K2NaH3Cl6 (C2/m)

K2NaH3Cl6 was built from KHBr2 (R-3m) by replacing Br by Cl, then replacing 33.3% of the K by Na in an ordered pattern.

We optimised the atoms and lattice with plane-wave HSE06 in our DFT code, keeping the symmetry. For comparison we relaxed it with r2SCAN (our DFT code) and the machine-learned potential PET-OMAD-S.

Computing times, on virtual CPUs of a shared AMD EPYC server
Method | k-points | One run
HSE06 (our DFT code) | 5×5×5 | 2 min on 6 CPUs
HSE06 (VASP) | 3×3×3 | not given
r2SCAN (our DFT code) | 5×5×5 | 86 s on 1 CPU
rSCAN (VASP) | 5×5×5 | not given
TM (VASP) | 5×5×5 | not given
DD-r2SCANH (VASP) | 3×3×3 | not given
PET-OMAD-S | n/a | under 1 s on 1 CPU
One run is the wall time to compute the 12-atom cell from scratch, at fixed geometry with those k-points, plus any analysis of its bands, orbitals and charges, which differs between methods. One run of DD-r2SCANH (VASP) leaves out the run for its permittivity. Semilocal runs correct the energies, forces and stresses of HSE06 (VASP) for a coarse k-mesh, and a single run's time leaves them out.

The crystal is monoclinic (C2/m). Its primitive cell in extended XYZ format, in Å:
12
Lattice="-2.3534 1.3587 5.9516 4.7091 -2.7188 5.9524 7.0644 4.0809 0.0004" pbc="T T T"
H 2.355 -1.359 2.976
H 4.821 2.912 2.976
H 4.6 -0.191 8.928
Na 0 0 0
K 7.065 1.362 5.952
K 2.355 1.358 5.952
Cl 4.907 2.841 1.431
Cl 4.704 -0.231 7.383
Cl -0.174 0.1 7.392
Cl 2.53 -1.46 4.512
Cl 4.716 2.951 4.521
Cl 4.513 -0.12 10.473

K has 6 Cl at 3.17 to 3.19 Å; Na has 6 Cl at 2.87 to 2.90 Å.

Property | HSE06 | r2SCAN | PET-OMAD-S
Band gap (eV) | 6.58 | 6.11 | n/a
Formation energy (eV/atom) | −1.286 | −1.373 | −1.266
Volume per atom (Å³) | 28.58 | 27.81 | 27.63
Bulk modulus (GPa) | n/a | n/a | 13
Harmonic-mean electron mass (m_e) | n/a | 0.491 | n/a

In HSE06 the gap is direct in this ordered cell; the valence edge is mainly Cl p; the conduction edge is mainly Cl s. The hybrid DD-r2SCANH in the program VASP disagrees on the band gap, giving 9.06 eV.

At 0 K, PET-OMAD-S finds no imaginary vibration in a supercell of 24 atoms. Its HSE06 energy of mixing from KHCl2 and NaHCl2 in the R-3m structure is +3 meV/atom.